Ga3Al5As4Bi4 (R3m)

Ga3Al5As4Bi4 was modelled from Ga3Al5As4Sb4 (R3m; itself made from AlSb by substitution) by replacing Sb by Bi.

Method
r2SCAN: meta-GGA DFT (our DFT code), gave the structure
PBEsol: plane-wave DFT (our DFT code), relaxed for itself

Computing times, on virtual CPUs of a shared AMD EPYC server
Method | k-points | One run
r2SCAN (our DFT code) | 6×6×6 | 1.8 min on 2 CPUs
PBEsol (our DFT code) | 6×6×6 | 2.6 min on 1 CPU
r2SCAN+D3(BJ) (our DFT code) | 6×6×6 | 89 s on 2 CPUs
r2SCAN-L (VASP) | 6×6×6 | not given
HSE06 (our DFT code) | 4×4×4 | 1.7 min on 6 CPUs
One run is the wall time to compute the 16-atom cell from scratch, at fixed geometry with those k-points, plus any analysis of its bands, orbitals and charges, which differs between methods.

For the thermal conductivity, force constants were fitted to randomly displaced supercells, with k-meshes of their own, for the phonons' Boltzmann equation with three-phonon, four-phonon and isotope scattering. The crystal is perfect, ordered and at its 0 K volume, and conduction and scattering by electrons are left out. With r2SCAN or PBEsol, half of about 90 measured crystals came within a fifth and nine in ten within a factor of 2, not counting the softest and most anharmonic, for which no value is given. Where a gap was too narrow for Born charges, long-range dipole forces are left out, which in tests changed a value by up to about 10%. A random alloy can conduct several times less than an ordered one, and tens of times less if its masses differ widely. A learned potential lacks long-range dipole forces, and is typically 10 to 25% from DFT.

Structure
data_Ga3Al5As4Bi4
_symmetry_space_group_name_H-M 'R3m'
_symmetry_Int_Tables_number 160
_cell_length_a 4.255
_cell_length_b 4.255
_cell_length_c 83.647
_cell_angle_alpha 90
_cell_angle_beta 90
_cell_angle_gamma 120
loop_
_atom_site_label
_atom_site_fract_x
_atom_site_fract_y
_atom_site_fract_z
Al1 0 0 0.0011
Al2 0 0 0.6297
Al3 0 0 0.8724
Al4 0 0 0.4935
Al5 0 0 0.3796
Ga1 0 0 0.2512
Ga2 0 0 0.1221
Ga3 0 0 0.7509
As1 0 0 0.6591
As2 0 0 0.1519
As3 0 0 0.7804
As4 0 0 0.4089
Bi1 0 0 0.2836
Bi2 0 0 0.9053
Bi3 0 0 0.5265
Bi4 0 0 0.0337

Properties
Formation energy (eV/atom): r2SCAN gives −0.197, PBEsol gives −0.071
Volume per atom (Å³): r2SCAN gives 27.32, PBEsol gives 27.15
Mean lattice thermal conductivity at 300 K (W/(m K)): r2SCAN gives 10.6, PBEsol gives 6.6
Bulk modulus (GPa): PBEsol gives 53

It has no band gap in r2SCAN. The hybrid PBE0 in our DFT code has no result, as its electronic state failed the program's own checks.

Stability
At 0 K, r2SCAN finds no imaginary vibration at the zone centre.